Relaxed structures: ScN

In ScN, a fraction x of the Sc atoms was replaced by Al. Every composition used one cell of 8 atoms with 4 of these sites, and the atoms and the lattice relaxed.

Sc3AlN4 (Pm-3m), relaxed in PBEsol (Quantum ESPRESSO):
{"group": "Pm-3m", "cell": {"a": 4.389}, "sites": [["Al", "1a", 0, 0, 0], ["N", "1b", 0.5, 0.5, 0.5], ["N", "3d", 0, 0, 0.5], ["Sc", "3c", 0, 0.5, 0.5]]}

Sc3AlN4 (Pm-3m), relaxed in LDA (VASP):
{"group": "Pm-3m", "cell": {"a": 4.36}, "sites": [["Al", "1a", 0, 0, 0], ["N", "1b", 0.5, 0.5, 0.5], ["N", "3d", 0, 0, 0.5], ["Sc", "3c", 0, 0.5, 0.5]]}

ScAl3N4 (Pm-3m), relaxed in PBEsol (Quantum ESPRESSO):
{"group": "Pm-3m", "cell": {"a": 4.187}, "sites": [["Al", "3d", 0, 0, 0.5], ["N", "1a", 0, 0, 0], ["N", "3c", 0, 0.5, 0.5], ["Sc", "1b", 0.5, 0.5, 0.5]]}

ScAl3N4 (Pm-3m), relaxed in LDA (VASP):
{"group": "Pm-3m", "cell": {"a": 4.159}, "sites": [["Al", "3d", 0, 0, 0.5], ["N", "1a", 0, 0, 0], ["N", "3c", 0, 0.5, 0.5], ["Sc", "1b", 0.5, 0.5, 0.5]]}
